Orthorhombic TiCuZnGa from first principles

This crystal was built from TiAuZnGa (Pmmm) by replacing Au by Cu.

r2SCAN: meta-GGA DFT (our DFT code), gave the structure
PBEsol: plane-wave DFT (our DFT code), relaxed for itself

Computing times, on virtual CPUs of a shared AMD EPYC server
Method | k-points | One run
r2SCAN (our DFT code) | 10×10×10 | 65 s on 1 CPU
PBEsol (our DFT code) | 10×10×10 | 30 s on 1 CPU
r2SCAN+rVV10 (VASP) | 10×10×10 | not given
MS-B86bl (VASP) | 10×10×10 | not given
HSE06 (our DFT code) | 8×8×8 | 81 s on 2 CPUs
HSE12s (our DFT code) | 8×8×8 | 99 s on 2 CPUs
One run is the wall time to compute the 4-atom cell from scratch, at fixed geometry with those k-points, plus any analysis of its bands, orbitals and charges, which differs between methods.

The plasma energy is the unscreened one, from the bands' slopes on the Fermi surface, which was sampled on a fine grid of its own, and not on the k-mesh. It is not the plasmon's energy, which is shifted by transitions between bands. Among metals that have been measured, Drude fits to optical data mostly come within 10% of such values for simple and noble metals. They are up to about 40% lower for transition metals and their compounds, and lower still for strongly correlated ones. The mean over directions is a root mean square. The resistivity is only the part that phonons cause in a perfect, ordered crystal, by the Boltzmann equation with harmonic phonons and no thermal expansion. In tests, half of 74 compounds measured 1.1 to 2 times r2SCAN's value, or 1.2 to 2.1 times PBEsol's, in part from their defects. A quarter measured more, carbides often several times as much, and a few about a third less than was computed. The mean over directions is the inverse of the mean conductivity, and is near a polycrystal's value.

The crystal is orthorhombic (Pmmm). Its primitive cell in extended XYZ format, in Å:
4
Lattice="3.7475 0 0 0 3.8177 0 0 0 3.9567" pbc="T T T"
Ti 0 0 0
Zn 1.874 0 1.978
Ga 1.874 1.909 0
Cu 0 1.909 1.978

At 0 K, r2SCAN finds no imaginary vibration in a supercell of 108 atoms.

Formation energy (eV/atom): r2SCAN gives −0.280, PBEsol gives −0.286
Volume per atom (Å³): r2SCAN gives 14.15, PBEsol gives 13.91
Resistivity from phonons at 300 K (mean over directions), in μΩ cm: r2SCAN gives 19.9, PBEsol gives 19.7
Drude plasma energy (mean over directions), in eV: r2SCAN gives 4.80, PBEsol gives 4.69

It has no band gap in r2SCAN. It has none in HSE06 or HSE12s either.